Computed properties of TiRuCo2Si5 (P3m1)

TiRuCo2Si5 was modelled from TiRuNi2Si5 (P3m1; itself made from NiSi2 by substitution) by replacing Ni by Co.

r2SCAN: meta-GGA DFT (VASP), gave the structure
PBEsol: plane-wave DFT (GPAW), relaxed for itself

Computing times, on virtual CPUs of a shared AMD EPYC server
Method | k-points | One run
r2SCAN (VASP) | 9×9×3 | not given
PBEsol (GPAW) | 9×9×3 | 3.1 min on 2 CPUs
r2SCAN-L (VASP) | 9×9×3 | not given
MS2 (VASP) | 9×9×3 | not given
RPA@r2SCAN (VASP) | n/a | not given
One run is the wall time to compute the 9-atom cell from scratch, at fixed geometry with those k-points, plus any analysis of its bands, orbitals and charges, which differs between methods. The RPA's time for a cell covers about twenty starts of its program, on the primitive cell and several k-meshes, which count as one run.

A machine-learned potential finds that this structure, once disturbed, distorts and gains at least 57 meV per atom. The properties listed below are for a state with no moment on Co. Optical values are for the mean permittivity over polarisations, from direct transitions, broadened by 0.1 eV or more, and lack excitons, local fields and phonons. They have a k-mesh of their own (12×12×4), which can leave them a few per cent off. Free electrons have Gaussian fillings of 0.2 eV here, and an assumed damping of 0.1 eV. In tests on known metals, the reflectance of orange or red light was typically 5 points off, but up to 30 in coloured ones such as copper and gold.

The crystal is trigonal (P3m1). Its primitive cell in JSON:
{"lattice_angstrom": [[3.9012, 0.0, 0.0], [-1.9506, 3.3785, 0.0], [0.0, 0.0, 9.4422]], "species": ["Si", "Si", "Si", "Si", "Si", "Ti", "Co", "Co", "Ru"], "fractional": [[0.6667, 0.3333, 0.9432], [0.0, 0.0, 0.7493], [0.3333, 0.6667, 0.5643], [0.6667, 0.3333, 0.4115], [0.3333, 0.6667, 0.079], [0.0, 0.0, 0.2441], [0.0, 0.0, 0.9956], [0.3333, 0.6667, 0.3307], [0.6667, 0.3333, 0.6823]]}

Formation energy (eV/atom): r2SCAN gives −0.427, PBEsol gives −0.522
Volume per atom (Å³): r2SCAN gives 13.83, PBEsol gives 13.81
Reflectance at 589 nm (%): r2SCAN gives 51.2, PBEsol gives 52.9
Refractive index at 589 nm: r2SCAN gives 3.88, PBEsol gives 3.73

It has no band gap in r2SCAN.

At 0 K, the machine-learned potential PET-OMat-S finds it unstable, with imaginary vibration at the zone centre (down to 71i cm⁻¹). The RPA's numerical error is about 5 meV per atom in a crystal with a clear gap and 15 in one without, or at times three times that, so it doesn't resolve smaller differences. Its formation energies count from magnetic elements whose own energies can be 0.1 to 0.2 eV per atom off. In RPA@r2SCAN (VASP), at the r2SCAN geometry, this crystal's formation energy from the elements is −0.323 eV/atom.